Relaxed structures: MgCdZn3S5

Films of MgCdZn3S5 with (11-20) faces were cut to different thicknesses. Each has the bulk's composition, and bare surfaces. Indices refer to the conventional cell of the ordered crystal (R3m). The in-plane lattice was held at the bulk's, and all atoms relaxed.

The (11-20) surface of MgCdZn3S5 (R3m), 3.9 Å film, relaxed in PBEsol (VASP):
20
Lattice="16.1817 0 0 -0.9326 6.6635 0 0 0 14.9425" pbc="T T F"
S 1.634 3.842 6.136
S 11.638 2.467 6.277
S 5.373 1.778 6.406
S 8.779 0.06 6.528
S 14.346 5.635 6.61
Zn -0.432 3.858 6.987
Cd 3.031 2.061 7.126
Zn 9.593 2.088 7.097
Zn 6.657 0.102 7.259
Mg 13.058 0.876 7.359
Mg 12.592 4.208 7.584
Zn 6.191 3.433 7.683
Cd 2.565 5.393 7.816
Zn 9.127 5.419 7.846
Zn 0.034 0.526 7.955
S 14.812 2.303 8.333
S 8.313 3.392 8.415
S 4.907 5.11 8.537
S 11.172 5.799 8.665
S 2.1 0.51 8.807

The (11-20) surface of MgCdZn3S5 (R3m), 5.8 Å film, relaxed in PBEsol (VASP):
30
Lattice="16.1817 0 0 -0.9326 6.6635 0 0 0 16.8849" pbc="T T F"
S 1.761 3.809 6.202
S 11.672 2.563 6.332
S 5.537 1.952 6.427
S 14.562 5.52 6.447
S 7.926 6.655 6.474
Cd 3.107 1.844 6.749
Mg 12.316 4.8 6.746
Zn 9.568 2.09 6.917
Zn -0.369 3.693 6.887
Zn 6.67 0.098 6.966
S 2.123 0.315 8.442
Mg 12.598 1.74 8.442
S 15.051 2.151 8.442
Zn 6.069 3.001 8.442
S 8.402 3.386 8.442
Cd 2.449 4.804 8.442
S 4.987 5.146 8.442
Zn 8.76 5.729 8.442
S 11.109 6.015 8.442
Zn 15.036 6.616 8.442
Zn 6.67 0.098 9.919
Zn 9.568 2.09 9.968
Zn -0.369 3.693 9.998
Cd 3.107 1.844 10.136
Mg 12.316 4.8 10.139
S 14.562 5.52 10.438
S 7.926 6.655 10.41
S 5.537 1.952 10.458
S 11.672 2.563 10.553
S 1.761 3.809 10.683

The (11-20) surface of MgCdZn3S5 (R3m), 7.8 Å film, relaxed in PBEsol (VASP):
40
Lattice="16.1817 0 0 -0.9326 6.6635 0 0 0 18.8274" pbc="T T F"
S 1.737 3.733 6.083
S 11.642 2.617 6.252
S 5.538 1.933 6.42
S 8.866 0.059 6.523
S 14.597 5.482 6.474
Cd 3.119 1.863 6.84
Zn -0.335 3.659 6.949
Mg 12.364 4.777 6.879
Zn 9.583 2.148 6.988
Zn 6.702 0.142 7.108
Cd 2.507 4.854 8.184
Mg 12.619 1.714 8.262
Zn 6.078 3.072 8.337
Zn 8.819 5.745 8.4
Zn 15.121 6.649 8.375
S 2.18 0.325 8.517
S 15.048 2.125 8.454
S 8.398 3.427 8.469
S 5.007 5.179 8.516
S 11.148 6.023 8.526
S 5.473 1.847 10.311
S 11.615 2.691 10.301
S 1.714 3.657 10.31
S 8.864 0.096 10.359
Zn 9.285 2.413 10.428
S 14.582 5.456 10.374
Zn 15.587 3.317 10.453
Zn 5.612 6.404 10.49
Cd 2.973 1.522 10.644
Mg 12.153 5.046 10.565
Zn 6.236 3.474 11.72
Zn 9.117 5.48 11.84
Zn 0.131 0.327 11.878
Mg 12.83 1.446 11.948
Cd 2.653 5.194 11.988
S 8.4 3.39 12.304
S 15.064 2.15 12.353
S 5.071 5.265 12.408
S 11.175 5.949 12.576
S 2.204 0.401 12.744
